Relaxed structures: WGe2

One point defect at a time was put into WGe2: Ge vacancy; W vacancy; H interstitial. The perfect cell has 48 atoms. Its lattice was held, and the atoms relaxed.

A neutral Ge vacancy in WGe2 (I4/mmm), 48-atom cell, relaxed in PBEsol:
{"group": "I4mm", "cell": {"a": 9.347, "c": 16.385}, "sites": [["Ge", "2a", 0, 0, 0.3084], ["Ge", "2a", 0, 0, 0.6675], ["Ge", "2a", 0, 0, 0.8321], ["Ge", "4b", 0, 0.5, 0.1662], ["Ge", "4b", 0, 0.5, 0.3318], ["Ge", "8c", 0.2474, 0.2474, 0.1687], ["Ge", "8c", 0.2491, 0.2491, 0.832], ["Ge", "8d", 0, 0.232, 0.0863], ["Ge", "8d", 0, 0.2441, 0.4173], ["Ge", "8d", 0, 0.252, 0.5815], ["Ge", "8d", 0, 0.2534, 0.9204], ["W", "2a", 0, 0, 0.5003], ["W", "2a", 0, 0, 0.996], ["W", "4b", 0, 0.5, 0.0004], ["W", "8c", 0.2491, 0.2491, 0.5003], ["W", "8d", 0, 0.2481, 0.7496], ["W", "8d", 0, 0.2591, 0.2516]]}

A neutral W vacancy in WGe2 (I4/mmm), 48-atom cell, relaxed in PBEsol:
{"group": "I4/mmm", "cell": {"a": 9.347, "c": 16.385}, "sites": [["Ge", "4e", 0, 0, 0.1677], ["Ge", "4e", 0, 0, 0.3298], ["Ge", "8g", 0, 0.5, 0.1677], ["Ge", "16m", 0.2498, 0.2498, 0.1686], ["Ge", "16n", 0, 0.2449, 0.079], ["Ge", "16n", 0, 0.2519, 0.418], ["W", "2b", 0, 0, 0.5], ["W", "4c", 0, 0.5, 0], ["W", "8h", 0.2499, 0.2499, 0.5], ["W", "16n", 0, 0.25, 0.2495]]}

A neutral H interstitial in WGe2 (I4/mmm), 48-atom cell, relaxed in PBEsol:
{"group": "Fmm2", "cell": {"a": 13.219, "b": 13.219, "c": 16.385}, "sites": [["Ge", "8c", 0, 0.1244, 0.7094], ["Ge", "8c", 0, 0.1248, 0.2093], ["Ge", "8c", 0, 0.1252, 0.0467], ["Ge", "8c", 0, 0.1257, 0.5466], ["Ge", "8d", 0.124, 0, 0.9596], ["Ge", "8d", 0.1249, 0, 0.7967], ["Ge", "8d", 0.1258, 0, 0.296], ["Ge", "8d", 0.1372, 0, 0.463], ["Ge", "16e", 0.1248, 0.2499, 0.2962], ["Ge", "16e", 0.1249, 0.2499, 0.4594], ["Ge", "16e", 0.2482, 0.127, 0.0478], ["Ge", "16e", 0.2498, 0.1249, 0.7098], ["H", "4a", 0, 0, 0.4281], ["W", "8c", 0, 0.1252, 0.8781], ["W", "8c", 0, 0.1259, 0.3771], ["W", "8d", 0.125, 0, 0.1281], ["W", "8d", 0.1253, 0, 0.6275], ["W", "16e", 0.1248, 0.2496, 0.6282], ["W", "16e", 0.2499, 0.1253, 0.3779]]}
